Relaxed structures: CuPbAsO4

Biaxial strain was applied to CuPbAsO4 in the (001) plane. Positive strain is tensile. The atoms and the rest of the lattice relaxed, so that the only stress is the imposed one.

CuPbAsO4 (P-1), -1.5% biaxial strain in the (001) plane, relaxed in r2SCAN:
{"group": "P-1", "cell": {"a": 4.793, "b": 5.758, "c": 8.089, "alpha": 78.07, "beta": 75.46, "gamma": 84.06}, "sites": [["As", "2i", 0.4254, 0.2, 0.6836], ["Cu", "2i", 0.3765, 0.8068, 0.9957], ["O", "2i", 0.2236, 0.3736, 0.5595], ["O", "2i", 0.2374, 0.9626, 0.8081], ["O", "2i", 0.2682, 0.9074, 0.438], ["O", "2i", 0.495, 0.3692, 0.8178], ["Pb", "2i", 0.0653, 0.2949, 0.3183]]}

CuPbAsO4 (P-1), -1.5% biaxial strain in the (001) plane, relaxed in PBEsol:
{"group": "P-1", "cell": {"a": 4.8, "b": 5.716, "c": 7.99, "alpha": 78.89, "beta": 75.0, "gamma": 84.51}, "sites": [["As", "2i", 0.4231, 0.2021, 0.6852], ["Cu", "2i", 0.3782, 0.8068, 0.9935], ["O", "2i", 0.2225, 0.3778, 0.5608], ["O", "2i", 0.2284, 0.9636, 0.812], ["O", "2i", 0.268, 0.9092, 0.4387], ["O", "2i", 0.4921, 0.3744, 0.8239], ["Pb", "2i", 0.0726, 0.2921, 0.3144]]}

CuPbAsO4 (P-1), -0.75% biaxial strain in the (001) plane, relaxed in r2SCAN:
{"group": "P-1", "cell": {"a": 4.83, "b": 5.801, "c": 8.033, "alpha": 78.18, "beta": 75.24, "gamma": 84.06}, "sites": [["As", "2i", 0.4242, 0.2008, 0.6846], ["Cu", "2i", 0.3765, 0.808, 0.995], ["O", "2i", 0.224, 0.3737, 0.5601], ["O", "2i", 0.2359, 0.9651, 0.8085], ["O", "2i", 0.2688, 0.9066, 0.4373], ["O", "2i", 0.4928, 0.3687, 0.8198], ["Pb", "2i", 0.0652, 0.2931, 0.3188]]}

CuPbAsO4 (P-1), -0.75% biaxial strain in the (001) plane, relaxed in PBEsol:
{"group": "P-1", "cell": {"a": 4.836, "b": 5.76, "c": 7.948, "alpha": 78.97, "beta": 74.82, "gamma": 84.51}, "sites": [["As", "2i", 0.4222, 0.2027, 0.6861], ["Cu", "2i", 0.3786, 0.8078, 0.9928], ["O", "2i", 0.2238, 0.3779, 0.5612], ["O", "2i", 0.228, 0.9653, 0.8119], ["O", "2i", 0.2698, 0.9084, 0.4381], ["O", "2i", 0.4903, 0.374, 0.8255], ["Pb", "2i", 0.0722, 0.2904, 0.3155]]}

CuPbAsO4 (P-1), +1.5% biaxial strain in the (001) plane, relaxed in r2SCAN:
{"group": "P-1", "cell": {"a": 4.939, "b": 5.932, "c": 7.894, "alpha": 78.56, "beta": 74.52, "gamma": 84.06}, "sites": [["As", "2i", 0.421, 0.2014, 0.6869], ["Cu", "2i", 0.3779, 0.8108, 0.9925], ["O", "2i", 0.227, 0.3714, 0.5606], ["O", "2i", 0.2337, 0.9703, 0.8091], ["O", "2i", 0.2723, 0.9045, 0.4355], ["O", "2i", 0.4853, 0.3651, 0.8258], ["Pb", "2i", 0.0627, 0.288, 0.3221]]}

CuPbAsO4 (P-1), +1.5% biaxial strain in the (001) plane, relaxed in PBEsol:
{"group": "P-1", "cell": {"a": 4.946, "b": 5.89, "c": 7.815, "alpha": 79.33, "beta": 74.25, "gamma": 84.5}, "sites": [["As", "2i", 0.4199, 0.2026, 0.6883], ["Cu", "2i", 0.3805, 0.8107, 0.9899], ["O", "2i", 0.2262, 0.3749, 0.5621], ["O", "2i", 0.2279, 0.9696, 0.812], ["O", "2i", 0.2719, 0.9064, 0.4363], ["O", "2i", 0.4846, 0.3693, 0.8312], ["Pb", "2i", 0.0693, 0.2853, 0.3194]]}

CuPbAsO4 (P-1), +1.5% biaxial strain in the (001) plane, other dimensions held, relaxed in r2SCAN:
{"group": "P-1", "cell": {"a": 4.939, "b": 5.933, "c": 8.008, "alpha": 78.09, "beta": 74.8, "gamma": 84.06}, "sites": [["As", "2i", 0.4234, 0.1985, 0.6861], ["Cu", "2i", 0.3799, 0.8107, 0.9936], ["O", "2i", 0.2265, 0.369, 0.562], ["O", "2i", 0.2406, 0.9647, 0.8075], ["O", "2i", 0.2718, 0.9048, 0.4363], ["O", "2i", 0.4905, 0.3619, 0.8218], ["Pb", "2i", 0.0618, 0.2901, 0.3253]]}

CuPbAsO4 (P-1), +1.5% biaxial strain in the (001) plane, other dimensions held, relaxed in PBEsol:
{"group": "P-1", "cell": {"a": 4.946, "b": 5.89, "c": 7.916, "alpha": 78.91, "beta": 74.41, "gamma": 84.51}, "sites": [["As", "2i", 0.4215, 0.2, 0.6878], ["Cu", "2i", 0.3824, 0.8104, 0.9908], ["O", "2i", 0.2255, 0.3726, 0.5636], ["O", "2i", 0.2333, 0.9645, 0.8108], ["O", "2i", 0.2717, 0.9066, 0.4369], ["O", "2i", 0.4882, 0.3664, 0.8278], ["Pb", "2i", 0.0687, 0.2871, 0.3222]]}
